Computed properties of CrFeNiCu (P4mm)

CrFeNiCu was modelled from CrFeNiZn (P4mm; itself made from MnZn by substitution) by replacing Zn by Cu.

GPAW relaxed the cell in PBEsol, with GPAW's PBE PAW data sets, plane waves to 600 eV, Gaussian smearing of 0.1 eV. That geometry also served for r2SCAN (VASP). A copy was also relaxed with the machine-learned potential MACE-MPA-0 and optB86b-vdW (VASP).

Computing times, on virtual CPUs of a shared server
Method | k-points | One run
PBEsol (GPAW) | 13×13×7 | 1.7 min on 8 CPUs
optB86b-vdW (VASP) | 13×13×7 | not given
r2SCAN (VASP) | 13×13×7 | not given
MACE-MPA-0 | n/a | under 1 s on 1 CPU
One run is the wall time to compute the 4-atom cell from scratch, at fixed geometry with those k-points, plus any analysis of its bands, orbitals and charges, which differs between methods.

The cell's proportions changed by 51% as it relaxed. The density of states is a broadened average over interpolated bands, and can be 20% or more from the value at the Fermi level itself. The Fermi velocity is from interpolated bands, which at times puts it 10 to 20% too low. The spins were started parallel, and another order may lie lower.

The crystal is tetragonal (P4mm). Its primitive cell in fractional coordinates:
a, b, c = 2.43, 2.43, 7.455 Å; α, β, γ = 90°, 90°, 90°
Cr 0 0 0.0085
Fe 0 0 0.4932
Ni 0.5 0.5 0.2507
Cu 0.5 0.5 0.7475

At 0 K, MACE-MPA-0 finds no imaginary vibration in a supercell of 64 atoms.

Property | PBEsol | MACE-MPA-0 | r2SCAN | optB86b-vdW
Formation energy (eV/atom) | n/a | 0.153 | n/a | 0.132
Spin moment per atom (μB) | 0.63 | n/a | 1.01 | 0.63
Volume per atom (Å³) | 11.01 | 11.54 | n/a | 11.14
Bulk modulus (GPa) | n/a | 167 | n/a | n/a
Density of states at E_F (states/eV per atom) | 1.01 | n/a | 0.81 | 1.03
Mean Fermi velocity (10⁵ m/s) | 2.5 | n/a | 2.7 | 2.5

It has no band gap in PBEsol, and the states at the Fermi level are mainly Cr d and Fe d.